Relaxed structures: BaIr2O6

In BaIr2O6, every Ba atom was replaced by Ca or Sr. Each began in the structure of BaIr2O6, and the atoms and the lattice relaxed within its symmetry.

BaIr2O6 (P-31m), relaxed in r2SCAN (VASP):
{"group": "P-31m", "cell": {"a": 5.343, "c": 5.525}, "sites": [["Ba", "1a", 0, 0, 0], ["Ir", "2d", "1/3", "2/3", 0.5], ["O", "6k", 0, 0.3949, 0.3048]]}

BaIr2O6 (P-31m), relaxed in PBEsol (VASP):
{"group": "P-31m", "cell": {"a": 5.33, "c": 5.451}, "sites": [["Ba", "1a", 0, 0, 0], ["Ir", "2d", "1/3", "2/3", 0.5], ["O", "6k", 0, 0.393, 0.3038]]}

BaIr2O6 (P-31m), relaxed in MS-B86bl (VASP):
{"group": "P-31m", "cell": {"a": 5.36, "c": 5.625}, "sites": [["Ba", "1a", 0, 0, 0], ["Ir", "2d", "1/3", "2/3", 0.5], ["O", "6k", 0, 0.3948, 0.3085]]}

CaIr2O6 (P-31m), spin-polarized, relaxed in r2SCAN (VASP):
{"group": "P-31m", "cell": {"a": 5.256, "c": 4.893}, "sites": [["Ca", "1a", 0, 0, 0], ["Ir", "2d", "1/3", "2/3", 0.5], ["O", "6k", 0, 0.364, 0.2872]]}

CaIr2O6 (P-31m), spin-polarized, relaxed in PBEsol (VASP) (doubtful):
{"group": "P-31m", "cell": {"a": 5.256, "c": 4.8}, "sites": [["Ca", "1a", 0, 0, 0], ["Ir", "2d", "1/3", "2/3", 0.5], ["O", "6k", 0, 0.3709, 0.2836]]}

CaIr2O6 (P-31m), spin-polarized, relaxed in MS-B86bl (VASP) (doubtful):
{"group": "P-31m", "cell": {"a": 5.28, "c": 4.992}, "sites": [["Ca", "1a", 0, 0, 0], ["Ir", "2d", "1/3", "2/3", 0.5], ["O", "6k", 0, 0.3724, 0.2903]]}

SrIr2O6 (P-31m), spin-polarized, relaxed in MS-B86bl (VASP):
{"group": "P-31m", "cell": {"a": 5.317, "c": 5.33}, "sites": [["Ir", "2d", "1/3", "2/3", 0.5], ["O", "6k", 0, 0.3788, 0.3023], ["Sr", "1a", 0, 0, 0]]}

CaIr2O6 (P-31m), held on the lattice of BaIr2O6, spin-polarized, relaxed in r2SCAN (VASP):
{"group": "P-31m", "cell": {"a": 5.343, "c": 5.526}, "sites": [["Ca", "1a", 0, 0, 0], ["Ir", "2d", "1/3", "2/3", 0.5], ["O", "6k", 0, 0.367, 0.3091]]}

CaIr2O6 (P-31m), held on the lattice of BaIr2O6, spin-polarized, relaxed in PBEsol (VASP) (doubtful):
{"group": "P-31m", "cell": {"a": 5.33, "c": 5.451}, "sites": [["Ca", "1a", 0, 0, 0], ["Ir", "2d", "1/3", "2/3", 0.5], ["O", "6k", 0, 0.3735, 0.3073]]}

CaIr2O6 (P-31m), held on the lattice of BaIr2O6, spin-polarized, relaxed in MS-B86bl (VASP) (doubtful):
{"group": "P-31m", "cell": {"a": 5.36, "c": 5.626}, "sites": [["Ca", "1a", 0, 0, 0], ["Ir", "2d", "1/3", "2/3", 0.5], ["O", "6k", 0, 0.3753, 0.3118]]}
